Relaxed structures: BaCaPH

In BaCaPH, every Ca atom was replaced by Mg, Sr or Cd. Each began in the structure of BaCaPH, and the atoms and the lattice relaxed within its symmetry.

BaCaPH (P63mc), relaxed in rev-vdW-DF2 (CP2K):
{"group": "P6_3mc", "cell": {"a": 4.764, "c": 10.99}, "sites": [["Ba", "2b", "1/3", "2/3", 0.0003], ["Ca", "2a", 0, 0, 0.2436], ["H", "2a", 0, 0, 0.4526], ["P", "2b", "1/3", "2/3", 0.6863]]}

BaMgPH (P63mc), relaxed in PBEsol (our DFT code):
{"group": "P6_3mc", "cell": {"a": 4.385, "c": 10.75}, "sites": [["Ba", "2b", "1/3", "2/3", 0.0047], ["H", "2a", 0, 0, 0.4308], ["Mg", "2a", 0, 0, 0.2535], ["P", "2b", "1/3", "2/3", 0.694]]}

BaSrPH (P63mc), relaxed in PBEsol (our DFT code):
{"group": "P6_3mc", "cell": {"a": 4.981, "c": 10.277}, "sites": [["Ba", "2b", "1/3", "2/3", 0.998], ["H", "2a", 0, 0, 0.475], ["P", "2b", "1/3", "2/3", 0.678], ["Sr", "2a", 0, 0, 0.2319]]}

BaSrPH (P63mc), relaxed in rev-vdW-DF2 (CP2K):
{"group": "P6_3mc", "cell": {"a": 5.038, "c": 10.558}, "sites": [["Ba", "2b", "1/3", "2/3", 0.9975], ["H", "2a", 0, 0, 0.4718], ["P", "2b", "1/3", "2/3", 0.6809], ["Sr", "2a", 0, 0, 0.2327]]}

BaCdPH (P63mc), relaxed in PBEsol (our DFT code):
{"group": "P6_3mc", "cell": {"a": 4.403, "c": 10.587}, "sites": [["Ba", "2b", "1/3", "2/3", 0.0064], ["Cd", "2a", 0, 0, 0.2543], ["H", "2a", 0, 0, 0.4318], ["P", "2b", "1/3", "2/3", 0.6904]]}

BaCdPH (P63mc), relaxed in rev-vdW-DF2 (CP2K):
{"group": "P6_3mc", "cell": {"a": 4.491, "c": 10.808}, "sites": [["Ba", "2b", "1/3", "2/3", 0.0052], ["Cd", "2a", 0, 0, 0.2536], ["H", "2a", 0, 0, 0.4336], ["P", "2b", "1/3", "2/3", 0.6906]]}

BaCdPH (P63mc), held on the lattice of BaCaPH, relaxed in r2SCAN (our DFT code):
{"group": "P6_3mc", "cell": {"a": 4.779, "c": 10.876}, "sites": [["Ba", "2b", "1/3", "2/3", 0.0086], ["Cd", "2a", 0, 0, 0.2539], ["H", "2a", 0, 0, 0.4288], ["P", "2b", "1/3", "2/3", 0.6916]]}

BaCdPH (P63mc), held on the lattice of BaCaPH, relaxed in PBEsol (our DFT code):
{"group": "P6_3mc", "cell": {"a": 4.765, "c": 10.405}, "sites": [["Ba", "2b", "1/3", "2/3", 0.0082], ["Cd", "2a", 0, 0, 0.2527], ["H", "2a", 0, 0, 0.4335], ["P", "2b", "1/3", "2/3", 0.6885]]}

BaCdPH (P63mc), held on the lattice of BaCaPH, relaxed in rev-vdW-DF2 (CP2K):
{"group": "P6_3mc", "cell": {"a": 4.766, "c": 10.974}, "sites": [["Ba", "2b", "1/3", "2/3", 0.0075], ["Cd", "2a", 0, 0, 0.2529], ["H", "2a", 0, 0, 0.4316], ["P", "2b", "1/3", "2/3", 0.6908]]}
